Relaxed structures: K2FeGeTe4

In K2FeGeTe4, a fraction x of the K atoms was replaced by Cs. Every composition used one cell of 8 atoms with 2 of these sites, and the atoms and the lattice relaxed.

K2FeGeTe4 (I-42m), spin-polarized, relaxed in LDA (GPAW):
{"group": "I-42m", "cell": {"a": 8.206, "c": 6.935}, "sites": [["Fe", "2a", 0, 0, 0], ["Ge", "2b", 0, 0, 0.5], ["K", "4c", 0, 0.5, 0], ["Te", "8i", 0.1658, 0.1658, 0.76]]}

K2FeGeTe4 (I-42m), spin-polarized, relaxed in PBE0-1/3 (VASP):
{"group": "I-42m", "cell": {"a": 8.625, "c": 7.106}, "sites": [["Fe", "2a", 0, 0, 0], ["Ge", "2b", 0, 0, 0.5], ["K", "4c", 0, 0.5, 0], ["Te", "8i", 0.1625, 0.1625, 0.7329]]}

CsKFeGeTe4 (I222), spin-polarized, relaxed in PBEsol (our DFT code):
{"group": "I222", "cell": {"a": 7.132, "b": 8.598, "c": 8.765}, "sites": [["Cs", "2c", 0, 0, 0.5], ["Fe", "2a", 0, 0, 0], ["Ge", "2b", 0, 0.5, 0.5], ["K", "2d", 0, 0.5, 0], ["Te", "8k", 0.2419, 0.1563, 0.1568]]}

CsKFeGeTe4 (I222), spin-polarized, relaxed in LDA (GPAW):
{"group": "I222", "cell": {"a": 7.021, "b": 8.398, "c": 8.612}, "sites": [["Cs", "2c", 0, 0, 0.5], ["Fe", "2a", 0, 0, 0], ["Ge", "2b", 0, 0.5, 0.5], ["K", "2d", 0, 0.5, 0], ["Te", "8k", 0.2395, 0.1581, 0.1587]]}

CsKFeGeTe4 (I222), spin-polarized, relaxed in r2SCAN+rVV10 (our DFT code):
{"group": "I222", "cell": {"a": 7.148, "b": 8.722, "c": 8.831}, "sites": [["Cs", "2c", 0, 0, 0.5], ["Fe", "2a", 0, 0, 0], ["Ge", "2b", 0, 0.5, 0.5], ["K", "2d", 0, 0.5, 0], ["Te", "8k", 0.2475, 0.156, 0.1575]]}

CsKFeGeTe4 (I222), spin-polarized, relaxed in HSE06 (our DFT code):
{"group": "I222", "cell": {"a": 7.215, "b": 8.879, "c": 9.07}, "sites": [["Cs", "2d", 0, 0.5, 0], ["Fe", "2a", 0, 0, 0], ["Ge", "2b", 0, 0.5, 0.5], ["K", "2c", 0, 0, 0.5], ["Te", "8k", 0.2305, 0.341, 0.3461]]}

CsKFeGeTe4 (I222), spin-polarized, relaxed in PBE0-1/3 (VASP):
{"group": "I222", "cell": {"a": 7.198, "b": 8.831, "c": 9.023}, "sites": [["Cs", "2d", 0, 0.5, 0], ["Fe", "2a", 0, 0, 0], ["Ge", "2b", 0, 0.5, 0.5], ["K", "2c", 0, 0, 0.5], ["Te", "8k", 0.2288, 0.3402, 0.3454]]}

Cs2FeGeTe4 (I-42m), spin-polarized, relaxed in PBEsol (our DFT code):
{"group": "I-42m", "cell": {"a": 8.887, "c": 7.216}, "sites": [["Cs", "4c", 0, 0.5, 0], ["Fe", "2a", 0, 0, 0], ["Ge", "2b", 0, 0, 0.5], ["Te", "8i", 0.1517, 0.1517, 0.7581]]}

Cs2FeGeTe4 (I-42m), spin-polarized, relaxed in r2SCAN+rVV10 (our DFT code):
{"group": "I-42m", "cell": {"a": 8.988, "c": 7.246}, "sites": [["Cs", "4c", 0, 0.5, 0], ["Fe", "2a", 0, 0, 0], ["Ge", "2b", 0, 0, 0.5], ["Te", "8i", 0.1518, 0.1518, 0.7529]]}

Cs2FeGeTe4 (I-42m), spin-polarized, relaxed in HSE06 (VASP):
{"group": "I-42m", "cell": {"a": 9.208, "c": 7.309}, "sites": [["Cs", "4c", 0, 0.5, 0], ["Fe", "2a", 0, 0, 0], ["Ge", "2b", 0, 0, 0.5], ["Te", "8i", 0.151, 0.151, 0.7315]]}

Cs2FeGeTe4 (I-42m), spin-polarized, relaxed in LDA (CP2K):
{"group": "I-42m", "cell": {"a": 8.781, "c": 7.168}, "sites": [["Cs", "4c", 0, 0.5, 0], ["Fe", "2a", 0, 0, 0], ["Ge", "2b", 0, 0, 0.5], ["Te", "8i", 0.1536, 0.1536, 0.7582]]}
